Monoclinic KAlTe2 from first principles

KAlTe2 was modelled from KAlS2 (C2) by replacing S by Se, then replacing Se by Te.

Method
We optimised the atoms and lattice with plane-wave PBEsol in our DFT code, keeping the symmetry. We then ran the hybrid HSE06 (our DFT code) on the result. For comparison we relaxed it with r2SCAN (our DFT code).

Computing times, on virtual CPUs of a shared AMD EPYC server
Method | k-points | One run
PBEsol (our DFT code) | 4×4×5 | 49 s on 1 CPU
r2SCAN (our DFT code) | 4×4×5 | 47 s on 1 CPU
HSE06 (our DFT code) | 3×3×3 | 39 s on 2 CPUs
DSH (our DFT code) | 3×3×3 | 57 s on 2 CPUs
HSE06+BSE (VASP) | 4×4×4 | not given
One run is the wall time to compute the 8-atom cell from scratch, at fixed geometry with those k-points, plus any analysis of its bands, orbitals and charges, which differs between methods. One run of DSH (our DFT code) leaves out the run for its permittivity. The time of a method with +BSE in its name includes its semilocal bands and screening, but not the run whose gap it borrows.

Spin-orbit coupling is left out of the properties listed below, though the crystal holds Te.

Structure
The crystal is monoclinic (C2). Its primitive cell in POSCAR format:
KAlTe2
1.0
6.6563 -3.8815 -0.1416
6.6563 3.8815 -0.1416
-1.6337 0 6.4303
Al Te K
2 4 2
Direct
0.4032 0.5968 0
0.4069 0.5931 0.5
0.3296 0.8953 0.8088
0.1047 0.6704 0.1912
0.6937 0.5429 0.3126
0.4571 0.3063 0.6874
0.1664 0.1271 0.3058
0.8729 0.8336 0.6942

Stability
At 0 K, PBEsol finds no imaginary vibration at the zone centre, though r2SCAN finds almost no stiffness against one strain.

Properties
Property | Method and value
Band gap (eV) | PBEsol gives 2.17, HSE06 gives 2.96, r2SCAN gives 2.61
Formation energy (eV/atom) | PBEsol gives −0.705, r2SCAN gives −0.916
Volume per atom (Å³) | PBEsol gives 41.31, r2SCAN gives 42.94
Mean static permittivity | PBEsol gives 8.2, r2SCAN gives 7.1
Bulk modulus (GPa) | PBEsol gives 11

In PBEsol the gap is indirect; the valence edge is mainly Te p. The hybrid DSH in our DFT code disagrees on the band gap, giving 3.80 eV. The machine-learned potential MACE-MPA-0+D3(BJ) has no result, as it relaxes the parent to another structure. Excitons were added by the Bethe-Salpeter equation (HSE06+BSE, in VASP), on r2SCAN bands moved rigidly to the gap of HSE06. In tests, such excitons' binding energies lay 10 to 90% above those of published calculations. The ions are held still. In a polar crystal their screening weakens the real binding, at times severalfold if it is well under 1 eV. In HSE06+BSE, the lowest direct exciton's binding energy is 0.83 eV. The binding energy counts from the smallest direct gap, and that exciton is dark or weak.